Trigonal Ba3ScMn2O9 from first principles

Ba3ScMn2O9 was built from Ba3ScFe2O9 (P-3m1) by replacing Fe by Mn.

How was it computed?
The geometry is from r2SCAN (VASP, 520 eV cutoff) under symmetry constraints. Values from PBEsol (Quantum ESPRESSO) and the machine-learned potential CHGNet 0.3.0 follow a separate relaxation.

Computing times, on virtual CPUs of a shared Intel Xeon server
Method | k-points | One run
r2SCAN (VASP) | 6×6×4 | not given
PBEsol (Quantum ESPRESSO) | 6×6×4 | 3.3 min on 8 CPUs
HSE06 (VASP) | 4×4×3 | not given
CHGNet 0.3.0 | n/a | 1 s on 1 CPU
One run is the wall time to compute the 15-atom cell from scratch, at fixed geometry with those k-points, plus any analysis of its bands, orbitals and charges, which differs between methods.

r2SCAN tends to overstate a metal's moments. The formation energy's elemental references include antiferromagnetic fcc Mn. Bulk Ba3ScMn2O9 was computed with parallel spins. At its relaxed geometry under PBEsol, one antiparallel start ends about 30 meV per magnetic atom lower, so the moment, gap and stability given are not the ground state's. That test may not hold for r2SCAN, which finds much larger moments.

Where are the atoms?
Trigonal, P-3m1 (No. 164), with a = 5.645 Å, c = 6.933 Å
O 3e (0, 1/2, 0), 6i (0.3509, 0.1755, 0.322)
Sc 1b (0, 0, 1/2)
Mn 2d (2/3, 1/3, 0.170)
Ba 1a (0, 0, 0), 2d (1/3, 2/3, 0.328)

What is known of its stability?
At 0 K, CHGNet 0.3.0 finds no imaginary vibration in a supercell of 60 atoms.

What does the calculation predict?
Property | Method and value
Formation energy (eV/atom) | r2SCAN gives −2.779
Spin moment per atom (μB) | r2SCAN gives 0.47, PBEsol gives 0.33
Volume per atom (Å³) | r2SCAN gives 12.75, CHGNet 0.3.0 gives 13.36
Bulk modulus (GPa) | CHGNet 0.3.0 gives 116

It has no band gap in r2SCAN, and the states at the Fermi level are mainly O p. r2SCAN in the program GPAW has no result, as it didn't converge within the allowed steps. PBEsol+DMFT in the program w2dynamics has no result, as its self-consistent loop didn't settle.